Relaxed structures: HfCo4Zn8

One point defect at a time was put into HfCo4Zn8: Zn vacancy (14-fold site); Co-on-Zn antisite (12-fold site); H interstitial. The perfect cell has 26 atoms. Its lattice was held, and the atoms relaxed.

HfCo4Zn8 (C2/m), spin-polarized, relaxed in r2SCAN:
{"group": "C2/m", "cell": {"a": 9.768, "b": 8.48, "c": 4.849, "beta": 119.76}, "sites": [["Co", "4e", 0.25, 0.25, 0], ["Co", "4f", 0.25, 0.25, 0.5], ["Hf", "2a", 0, 0, 0], ["Zn", "4g", 0, 0.3386, 0], ["Zn", "4h", 0, 0.2183, 0.5], ["Zn", "4i", 0.1613, 0.5, 0.6614], ["Zn", "4i", 0.2182, 0, 0.7184]]}

HfCo4Zn8 (C2/m), spin-polarized, relaxed in PBEsol:
{"group": "C2/m", "cell": {"a": 9.657, "b": 8.321, "c": 4.901, "beta": 120.5}, "sites": [["Co", "4e", 0.25, 0.25, 0], ["Co", "4f", 0.25, 0.25, 0.5], ["Hf", "2a", 0, 0, 0], ["Zn", "4g", 0, 0.3382, 0], ["Zn", "4h", 0, 0.2182, 0.5], ["Zn", "4i", 0.1619, 0.5, 0.6618], ["Zn", "4i", 0.2181, 0, 0.7183]]}

A neutral Zn vacancy (14-fold site) in HfCo4Zn8 (C2/m), 26-atom cell, spin-polarized, relaxed in r2SCAN:
25
Lattice="-4.2398 4.2398 2.4243 4.2398 4.2398 2.4243 4.2398 4.2398 -7.2728" pbc="T T T"
Zn 4.158 6.145 -4.852
Zn 2.353 4.249 -4.845
Co 2.052 6.388 -3.655
Co 6.268 6.331 -3.614
Co 6.251 10.649 -3.603
Zn 1.414 4.24 -2.424
Zn -0.044 6.675 -2.429
Zn 4.193 7.098 -2.411
Zn 1.95 8.477 -2.417
Zn 4.156 9.9 -2.418
Co 2.052 2.092 -1.193
Co 6.312 6.349 -1.222
Co 2.072 6.371 -1.202
Zn -0.083 2.82 -0.006
Zn 2.353 4.231 -0.004
Zn -0.047 5.622 -0.013
Zn 4.196 6.045 0.005
Hf 0.091 8.48 0
Zn 2.933 8.48 0
Co 2.011 2.07 1.178
Co 2.028 6.388 1.19
Hf -3.67 4.24 2.424
Zn 1.625 4.24 2.424
Zn -0.082 6.574 2.428
Zn 1.95 8.482 2.417

A neutral Zn vacancy (14-fold site) in HfCo4Zn8 (C2/m), 26-atom cell, spin-polarized, relaxed in PBEsol:
25
Lattice="-4.1605 4.1605 2.4507 4.1605 4.1605 2.4507 4.1605 4.1605 -7.3522" pbc="T T T"
Zn 2.294 4.179 -4.896
Zn 4.078 6.082 -4.905
Co 2.017 6.273 -3.682
Co 6.129 6.203 -3.639
Co 6.127 10.467 -3.633
Zn 1.412 4.16 -2.451
Zn -0.056 6.546 -2.457
Zn 4.105 6.975 -2.439
Zn 1.875 8.324 -2.423
Zn 4.061 9.737 -2.441
Co 2.017 2.048 -1.22
Co 6.184 6.23 -1.229
Co 2.023 6.251 -1.222
Zn -0.099 2.744 -0.01
Zn 2.294 4.142 -0.006
Zn -0.056 5.506 -0.012
Zn 4.104 5.935 0.006
Hf 0.139 8.321 0
Zn 2.908 8.321 0
Co 1.966 2.014 1.182
Co 1.969 6.279 1.188
Zn 1.875 8.318 2.423
Hf -3.519 4.16 2.451
Zn 1.669 4.16 2.451
Zn -0.082 6.4 2.454

A neutral Co-on-Zn antisite (12-fold site) in HfCo4Zn8 (C2/m), 26-atom cell, spin-polarized, relaxed in r2SCAN:
26
Lattice="-4.2398 4.2398 2.4243 4.2398 4.2398 2.4243 4.2398 4.2398 -7.2728" pbc="T T T"
Zn 2.393 4.24 -4.849
Zn 4.277 6.054 -4.847
Zn 5.473 8.48 -4.847
Co 2.172 6.334 -3.621
Zn 1.233 4.239 -2.425
Zn 0.037 6.665 -2.426
Zn 4.29 7.117 -2.428
Zn 1.857 8.48 -2.424
Zn 4.29 9.843 -2.421
Hf 4.025 4.245 -2.316
Co 2.189 6.288 -1.236
Co -2.056 6.383 -1.195
Co 2.172 10.625 -1.227
Zn 0.075 2.897 0.006
Co 2.36 4.24 0
Zn 0.075 5.582 -0.006
Zn 4.288 6.048 -0.002
Zn 2.735 8.461 -0.011
Co -2.056 2.096 1.195
Co 2.189 2.192 1.236
Co 2.2 6.285 1.237
Co -2.04 6.434 1.187
Hf 4.025 4.235 2.316
Zn -1.505 4.258 2.436
Zn 0.049 6.671 2.426
Zn 1.895 8.48 2.424

A neutral Co-on-Zn antisite (12-fold site) in HfCo4Zn8 (C2/m), 26-atom cell, spin-polarized, relaxed in PBEsol:
26
Lattice="-4.1605 4.1605 2.4507 4.1605 4.1605 2.4507 4.1605 4.1605 -7.3522" pbc="T T T"
Zn 2.344 4.16 -4.901
Zn 4.212 5.93 -4.907
Co 2.15 6.191 -3.647
Zn 4.231 6.946 -2.456
Zn 1.889 8.321 -2.451
Zn 1.148 4.159 -2.392
Zn 0.051 6.551 -2.445
Zn 4.231 9.696 -2.445
Hf 3.855 4.138 -2.306
Co 2.161 6.169 -1.255
Co 2.15 10.451 -1.255
Co -2.001 6.292 -1.192
Zn 0.111 2.846 0.001
Co 2.388 4.16 0
Zn 0.111 5.475 -0.001
Zn 4.215 5.937 0
Zn 2.613 8.308 -0.004
Co -2.001 2.028 1.192
Co -1.992 6.309 1.2
Co 2.169 6.172 1.251
Hf 3.855 4.183 2.306
Zn 1.148 4.162 2.392
Zn -1.547 4.173 2.455
Zn 0.054 6.544 2.451
Zn 1.898 8.321 2.451
Co -1.999 6.313 3.706

A neutral H interstitial in HfCo4Zn8 (C2/m), 26-atom cell, spin-polarized, relaxed in r2SCAN:
27
Lattice="-4.2398 4.2398 2.4243 4.2398 4.2398 2.4243 4.2398 4.2398 -7.2728" pbc="T T T"
Zn 2.331 4.282 -4.85
Zn 4.192 6.142 -4.854
Co 2.092 6.389 -3.627
Co 6.3 6.402 -3.636
Zn 1.269 4.275 -2.42
Hf 4.102 4.383 -2.426
Zn -0.046 6.703 -2.435
Zn 4.202 7.224 -2.419
Zn 1.795 8.529 -2.435
Zn 4.194 9.926 -2.419
Co 2.112 6.37 -1.257
Co 2.087 2.166 -1.212
Co 6.319 6.404 -1.211
Zn -0.037 2.947 -0.006
Zn 2.348 4.277 0.002
Zn -0.072 5.611 -0.002
Zn 4.206 6.137 0.003
H 1.359 7.136 -0.001
Zn 2.867 8.56 -0.002
Co 2.069 2.165 1.211
Co 2.105 6.369 1.256
Zn -1.444 4.278 2.424
Zn 1.28 4.275 2.421
Hf 4.146 4.331 2.423
Zn -0.048 6.678 2.438
Zn 1.784 8.523 2.434
Co 2.084 6.389 3.629

A neutral H interstitial in HfCo4Zn8 (C2/m), 26-atom cell, spin-polarized, relaxed in PBEsol:
27
Lattice="-4.1605 4.1605 2.4507 4.1605 4.1605 2.4507 4.1605 4.1605 -7.3522" pbc="T T T"
Zn 2.301 4.2 -4.907
Zn 4.12 6.018 -4.903
Co 2.05 6.277 -3.687
Co 6.183 6.279 -3.671
Zn 1.235 4.197 -2.463
Zn -0.041 6.567 -2.46
Zn 4.129 7.086 -2.454
Zn 1.768 8.362 -2.455
Hf 4.005 4.305 -2.439
Zn 4.108 9.756 -2.449
Co 2.085 6.233 -1.291
Co 2.039 2.135 -1.229
Co 6.197 6.291 -1.222
Zn -0.04 2.896 0.004
Zn 2.297 4.202 0.008
Zn -0.072 5.534 -0.001
Zn 4.116 6.024 0.005
H 1.363 6.956 -0.007
Zn 2.776 8.394 0.001
Co 2.024 2.122 1.221
Co 2.07 6.244 1.284
Zn -1.414 4.209 2.45
Hf 4.08 4.266 2.444
Zn 1.273 4.192 2.461
Zn -0.046 6.551 2.46
Zn 1.757 8.364 2.456
Co 2.042 6.279 3.686
